Relaxed structures: RbC2N3

The outermost plane of N on both faces of a (100) film of RbC2N3 was replaced by P or As. The film has 24 atoms in its cell. They relaxed, at the in-plane lattice that an earlier step gave it.

A (100) film of RbC2N3, about 9 Å thick, relaxed in PBEsol (VASP):
24
Lattice="6.5063 0 0 0 7.6249 0 0 0 20.2292" pbc="T T F"
N 3.676 1.906 6.583
N 6.083 5.719 6.583
C 4.578 1.906 7.346
C 5.182 5.719 7.346
Rb 1.627 0 7.55
Rb 1.627 3.812 7.55
N 5.635 1.906 8.114
N 4.124 5.719 8.114
C 5.524 1.906 9.415
C 4.235 5.719 9.415
N 2.283 1.906 9.635
N 0.97 5.719 9.635
N 5.536 1.906 10.594
N 4.223 5.719 10.594
C 2.271 1.906 10.814
C 0.982 5.719 10.814
N 2.382 1.906 12.115
N 0.871 5.719 12.115
Rb 4.88 0 12.679
Rb 4.88 3.812 12.679
C 1.325 1.906 12.883
C 1.928 5.719 12.883
N 0.423 1.906 13.646
N 2.83 5.719 13.646

A (100) film of RbC2N3, about 9 Å thick, relaxed in LDA (CP2K):
24
Lattice="6.5063 0 0 0 7.6249 0 0 0 20.2292" pbc="T T F"
N 3.645 1.906 6.681
N 6.114 5.719 6.681
C 4.578 1.906 7.396
C 5.181 5.719 7.396
Rb 1.627 0 7.615
Rb 1.627 3.812 7.615
N 5.655 1.906 8.129
N 4.105 5.719 8.129
C 5.568 1.906 9.426
C 4.191 5.719 9.426
N 2.334 1.906 9.629
N 0.919 5.719 9.629
N 5.587 1.906 10.6
N 4.173 5.719 10.6
C 2.315 1.906 10.804
C 0.938 5.719 10.804
N 2.402 1.906 12.1
N 0.851 5.719 12.1
Rb 4.88 0 12.615
Rb 4.88 3.812 12.615
C 1.325 1.906 12.833
C 1.928 5.719 12.833
N 0.392 1.906 13.548
N 2.861 5.719 13.548

A (100) film of RbC2N3, about 9 Å thick, with P for the outermost N, relaxed in PBEsol (VASP):
24
Lattice="6.5063 0 0 0 7.6249 0 0 0 20.0528" pbc="T T F"
P 3.985 1.906 5.702
P 5.775 5.719 5.702
C 4.812 1.906 7.052
C 4.947 5.719 7.052
Rb 1.627 0 7.529
Rb 1.627 3.812 7.529
N 5.641 1.906 8.046
N 4.119 5.719 8.046
C 5.475 1.906 9.325
C 4.284 5.719 9.325
N 2.211 1.906 9.545
N 1.042 5.719 9.545
N 5.464 1.906 10.508
N 4.296 5.719 10.508
C 2.222 1.906 10.728
C 1.031 5.719 10.728
N 2.388 1.906 12.007
N 0.866 5.719 12.007
Rb 4.88 0 12.523
Rb 4.88 3.812 12.523
C 1.559 1.906 13
C 1.694 5.719 13
P 0.732 1.906 14.351
P 2.522 5.719 14.351

A (100) film of RbC2N3, about 9 Å thick, with P for the outermost N, relaxed in LDA (CP2K):
24
Lattice="6.5063 0 0 0 7.6249 0 0 0 20.0528" pbc="T T F"
P 3.979 1.906 5.823
P 5.78 5.719 5.823
C 4.86 1.906 7.126
C 4.9 5.719 7.126
Rb 1.627 0 7.574
Rb 1.627 3.812 7.574
N 5.726 1.906 8.086
N 4.034 5.719 8.086
C 5.562 1.906 9.361
C 4.198 5.719 9.361
N 2.284 1.906 9.514
N 0.969 5.719 9.514
N 5.537 1.906 10.539
N 4.222 5.719 10.539
C 2.309 1.906 10.692
C 0.945 5.719 10.692
N 2.473 1.906 11.967
N 0.781 5.719 11.967
Rb 4.88 0 12.479
Rb 4.88 3.812 12.479
C 1.607 1.906 12.927
C 1.646 5.719 12.927
P 0.726 1.906 14.23
P 2.527 5.719 14.23

A (100) film of RbC2N3, about 9 Å thick, with As for the outermost N, relaxed in PBEsol (VASP):
24
Lattice="6.5063 0 0 0 7.6249 0 0 0 20.0528" pbc="T T F"
As 4.034 1.906 5.541
As 5.726 5.719 5.541
C 4.837 1.906 7.05
C 4.923 5.719 7.05
Rb 1.627 0 7.498
Rb 1.627 3.812 7.498
N 5.617 1.906 8.075
N 4.142 5.719 8.075
C 5.46 1.906 9.352
C 4.299 5.719 9.352
N 2.202 1.906 9.517
N 1.052 5.719 9.517
N 5.455 1.906 10.536
N 4.305 5.719 10.536
C 2.207 1.906 10.701
C 1.046 5.719 10.701
N 2.364 1.906 11.978
N 0.889 5.719 11.978
Rb 4.88 0 12.555
Rb 4.88 3.812 12.555
C 1.583 1.906 13.003
C 1.67 5.719 13.003
As 0.781 1.906 14.512
As 2.473 5.719 14.512

A (100) film of RbC2N3, about 9 Å thick, with As for the outermost N, relaxed in LDA (CP2K):
24
Lattice="6.5063 0 0 0 7.6249 0 0 0 20.0528" pbc="T T F"
As 4.024 1.906 5.695
As 5.735 5.719 5.695
C 4.888 1.906 7.141
C 4.872 5.719 7.141
Rb 1.627 0 7.529
Rb 1.627 3.812 7.529
N 5.715 1.906 8.127
N 4.045 5.719 8.127
C 5.558 1.906 9.401
C 4.201 5.719 9.401
N 2.285 1.906 9.472
N 0.968 5.719 9.472
N 5.539 1.906 10.58
N 4.221 5.719 10.58
C 2.305 1.906 10.652
C 0.948 5.719 10.652
N 2.462 1.906 11.926
N 0.791 5.719 11.926
Rb 4.88 0 12.524
Rb 4.88 3.812 12.524
C 1.635 1.906 12.912
C 1.619 5.719 12.912
As 0.771 1.906 14.358
As 2.482 5.719 14.358
